Crystal record: Rh2AsSb (P21/c)

The starting structure is a calculated one from the Alexandria database (agm005749742).

We optimised the atoms and lattice with plane-wave r2SCAN in our DFT code, keeping the symmetry. We then ran the hybrid HSE06 (our DFT code) on the result. For comparison we relaxed it with PBEsol (our DFT code) and the machine-learned potential PET-OMat-S.

Computing times, on virtual CPUs of a shared AMD EPYC server
Method | k-points | One run
r2SCAN (our DFT code) | 4×5×5 | 2.1 min on 1 CPU
r2SCAN (VASP) | 4×5×5 | not given
PBEsol (our DFT code) | 4×5×5 | 78 s on 1 CPU
r2SCAN+SOC (our DFT code) | 4×5×5 | 71 s on 4 CPUs
HSE06 (our DFT code) | 4×5×5 | 2.4 min on 8 CPUs
PET-OMat-S | n/a | under 1 s on 1 CPU
One run is the wall time to compute the 16-atom cell from scratch, at fixed geometry with those k-points, plus any analysis of its bands, orbitals and charges, which differs between methods.

HSE06 tends to make a metal's bands too wide and its moments too large, so a GGA is often nearer to measurement. The density of states is a broadened average over interpolated bands, and can be 20% or more from the value at the Fermi level itself.

data_Rh2AsSb
_symmetry_space_group_name_H-M 'P21/c'
_symmetry_Int_Tables_number 14
_cell_length_a 7.487
_cell_length_b 6.31
_cell_length_c 5.807
_cell_angle_alpha 90
_cell_angle_beta 90.19
_cell_angle_gamma 90
loop_
_atom_site_label
_atom_site_fract_x
_atom_site_fract_y
_atom_site_fract_z
As1 0.12 0.0829 0.3017
Rh1 0.1123 0.8098 0.0069
Rh2 0.3559 0.2029 0.0067
Sb1 0.6257 0.095 0.2987

Property | Method and value
Formation energy (eV/atom) | r2SCAN gives −0.509, PBEsol gives −0.489, PET-OMat-S gives −0.452
Volume per atom (Å³) | r2SCAN gives 17.15, PBEsol gives 16.78, PET-OMat-S gives 17.48
Bulk modulus (GPa) | PBEsol gives 161, PET-OMat-S gives 142
Density of states within 0.4 eV of E_F (states/eV per atom) | r2SCAN gives 0.45, HSE06 gives 0.35, PBEsol gives 0.47
Shear modulus (GPa) | PBEsol gives 61, PET-OMat-S gives 44
Debye temperature from elasticity (K) | PBEsol gives 322, PET-OMat-S gives 277
Highest phonon at Γ (cm⁻¹) | PBEsol gives 249, PET-OMat-S gives 228

It has no band gap in r2SCAN, and the states at the Fermi level are mainly Rh d. It has none in HSE06 either.

At 0 K, PBEsol finds no imaginary vibration at the zone centre.